Relaxed structures: InGa2Sb3

In InGa2Sb3, every Sb atom was replaced by N or P. Each began in the structure of InGa2Sb3, and the atoms and the lattice relaxed within its symmetry.

InGa2N3 (R3), relaxed in PBEsol (VASP):
{"group": "R3", "cell": {"a": 5.716, "c": 16.119}, "sites": [["Ga", "3a", 0, 0, 0.8322], ["Ga", "9b", 0.0019, 0.3408, 0.3335], ["In", "3a", 0, 0, 0.1698], ["In", "3a", 0, 0, 0.4957], ["N", "3a", 0, 0, 0.3032], ["N", "3a", 0, 0, 0.6289], ["N", "3a", 0, 0, 0.9573], ["N", "9b", 0.0059, 0.3132, 0.7869]]}
